Sc3InSi4O14 (R-3m)

This crystal was built from In2Si2O7 (Fd-3m) by replacing 75% of the In by Sc in an ordered pattern.

Method
Structure relaxed by r2SCAN in the program VASP. Also run on that structure: the hybrid HSE06 (VASP). Relaxed separately: PBEsol (VASP) and the machine-learned potential SevenNet-0.

Computing times, on virtual CPUs of a shared Intel Xeon server
Method | k-points | One run
r2SCAN (VASP) | 4×4×4 | 3.5 min on 4 CPUs
PBEsol (VASP) | 4×4×4 | 3 min on 1 CPU
rSCAN (VASP) | 4×4×4 | 5.8 min on 2 CPUs
HSE06 (VASP) | 2×2×2 | 4.9 min on 8 CPUs
DD-RSH-CAM (VASP) | 2×2×2 | 6.7 min on 8 CPUs
SevenNet-0 | n/a | under 1 s on 1 CPU
One run is the wall time to compute the 22-atom cell from scratch, at fixed geometry with those k-points, plus any analysis of its bands, orbitals and charges, which differs between methods. One run of DD-RSH-CAM (VASP) leaves out the run for its permittivity.

Structure
Trigonal, R-3m (No. 166, hexagonal axes), with a = 6.619 Å, c = 16.106 Å
O 6c (0, 0, 0.3729), 18h (0.1307, 0.2614, 0.1921), 18h (0.2639, 0.1320, 0.0589)
Si 9d (0, 1/2, 1/2), 3a (0, 0, 0)
Sc 9e (0, 1/2, 0)
In 3b (0, 0, 1/2)

Sc has 8 O at 2.01 to 2.34 Å; In has 8 O at 2.05 to 2.36 Å; Si has 6 O at 1.78 to 1.79 Å.

Properties
Property | Method and value
Band gap (eV) | r2SCAN gives 3.64, HSE06 gives 4.83, PBEsol gives 2.95
Formation energy (eV/atom) | r2SCAN gives −3.158, PBEsol gives −3.008, SevenNet-0 gives −2.868
Volume per atom (Å³) | r2SCAN gives 9.26, PBEsol gives 9.25, SevenNet-0 gives 9.52
Mean static permittivity | PBEsol gives 31.7
Bulk modulus (GPa) | r2SCAN gives 266, PBEsol gives 254, SevenNet-0 gives 242
Harmonic-mean electron mass (m_e) | r2SCAN gives 0.651, PBEsol gives 0.561
Harmonic-mean hole mass (m_e) | PBEsol gives 1.25

In r2SCAN the gap is indirect; the valence edge is mainly O p; the conduction edge is mainly Sc d and In s. The hybrid DD-RSH-CAM in the program VASP disagrees on the band gap, giving 6.30 eV.

Stability
At 0 K, PBEsol finds it unstable, with imaginary vibration at the zone centre (down to 92i cm⁻¹).